Relaxed structures: SnGe2Si3N8

One point defect at a time was put into SnGe2Si3N8: Si vacancy (site 2 of 2); Ge vacancy. The perfect cell has 28 atoms. Its lattice was held, and the atoms relaxed.

A neutral Si vacancy (site 2 of 2) in SnGe2Si3N8 (C2), 28-atom cell, spin-polarized, relaxed in r2SCAN (VASP):
27
Lattice="-4.7164 0 4.674 0 6.7978 0 -4.8414 0 -4.7988" pbc="T T T"
Si -4.854 5.881 -4.727
N -5.769 0.058 -3.528
N -5.901 3.149 -3.334
Si -4.257 3.401 -3.062
Si -5.393 0.047 -1.755
N -3.718 6.62 -1.445
N -3.983 3.537 -1.347
N -1.285 1.986 -1.11
N -6.242 5.481 -1.148
N -1.14 4.918 -0.979
N -5.93 1.49 -0.914
Ge -3.048 5.043 -0.761
Ge -7.819 1.662 -0.747
Si -4.761 2.552 -0.089
Ge -1.734 1.681 0.644
Ge -6.556 5.05 0.596
N -3.567 1.661 0.797
N -8.439 4.838 0.794
N -3.591 5.262 0.945
N -8.132 2.071 0.997
N -5.602 3.519 1.149
N -5.806 6.505 1.364
Sn -7.08 0.944 2.247
Sn -2.382 4.438 2.274
Si -5.287 3.411 2.904
N -3.622 3.111 3.14
N -3.743 0.031 3.67

A neutral Si vacancy (site 2 of 2) in SnGe2Si3N8 (C2), 28-atom cell, spin-polarized, relaxed in PBE (VASP):
27
Lattice="-4.7516 0 4.7072 0 6.8533 0 -4.8834 0 -4.8387" pbc="T T T"
Si -4.88 5.953 -4.776
N -5.815 0.07 -3.563
N -5.956 3.179 -3.37
Si -4.298 3.432 -3.094
Si -5.438 0.059 -1.785
N -3.747 6.678 -1.48
N -4.028 3.575 -1.368
N -6.282 5.532 -1.159
N -1.317 2.021 -1.13
N -1.148 4.952 -0.977
N -5.975 1.501 -0.924
Ge -7.888 1.66 -0.768
Ge -3.08 5.087 -0.766
Si -4.787 2.566 -0.1
Ge -1.773 1.702 0.639
Ge -6.613 5.098 0.602
N -3.608 1.66 0.791
N -8.513 4.877 0.787
N -3.629 5.334 0.947
N -8.183 2.1 0.993
N -5.64 3.546 1.145
N -5.825 6.439 1.548
Sn -7.115 0.948 2.235
Sn -2.409 4.491 2.28
Si -5.327 3.441 2.915
N -3.649 3.138 3.157
N -3.764 0.029 3.69

A neutral Ge vacancy in SnGe2Si3N8 (C2), 28-atom cell, spin-polarized, relaxed in r2SCAN (VASP):
27
Lattice="-4.7164 0 4.674 0 6.7978 0 -4.8414 0 -4.7988" pbc="T T T"
N -5.705 0.092 -3.556
N -5.864 3.223 -3.473
Si -4.203 3.437 -3.09
Sn -2.519 0.957 -2.337
Si -5.419 0.012 -1.773
N -4.096 3.202 -1.392
N -3.777 6.567 -1.382
N -6.23 5.436 -1.174
N -1.42 2.089 -1.12
N -5.964 1.453 -0.925
Ge -7.805 1.694 -0.778
Si -9.489 5.935 -0.102
Si -4.792 2.455 -0.036
Ge -1.721 1.668 0.619
Ge -6.466 5.062 0.586
N -3.612 1.433 0.829
N -8.108 2.088 0.937
N -8.352 4.958 0.884
N -3.545 5.433 0.995
N -5.561 3.518 1.164
N -5.865 6.521 1.514
Si -4.199 0.034 1.749
Sn -2.365 4.408 2.22
Si -5.263 3.43 2.919
N -3.596 3.115 3.128
N -3.891 0.182 3.494
N -5.649 4.909 3.73

A neutral Ge vacancy in SnGe2Si3N8 (C2), 28-atom cell, spin-polarized, relaxed in PBE (VASP):
27
Lattice="-4.7516 0 4.7072 0 6.8533 0 -4.8834 0 -4.8387" pbc="T T T"
N -5.737 0.093 -3.582
N -5.917 3.255 -3.496
Si -4.24 3.467 -3.093
Sn -2.572 0.983 -2.339
Si -5.448 0.005 -1.782
N -4.084 3.193 -1.407
N -3.803 6.617 -1.36
N -6.276 5.472 -1.191
N -1.413 2.1 -1.128
N -6.017 1.45 -0.924
Ge -7.869 1.711 -0.794
Si -4.824 2.475 -0.059
Si -9.567 5.969 -0.116
Ge -1.73 1.681 0.63
Ge -6.519 5.104 0.589
N -3.646 1.446 0.841
N -8.174 2.118 0.933
N -8.422 4.993 0.885
N -3.613 5.479 0.988
N -5.607 3.542 1.163
N -5.934 6.596 1.518
Si -4.246 0.03 1.766
Sn -2.397 4.473 2.21
Si -5.3 3.471 2.938
N -3.616 3.132 3.119
N -3.923 0.187 3.519
N -5.672 4.948 3.747
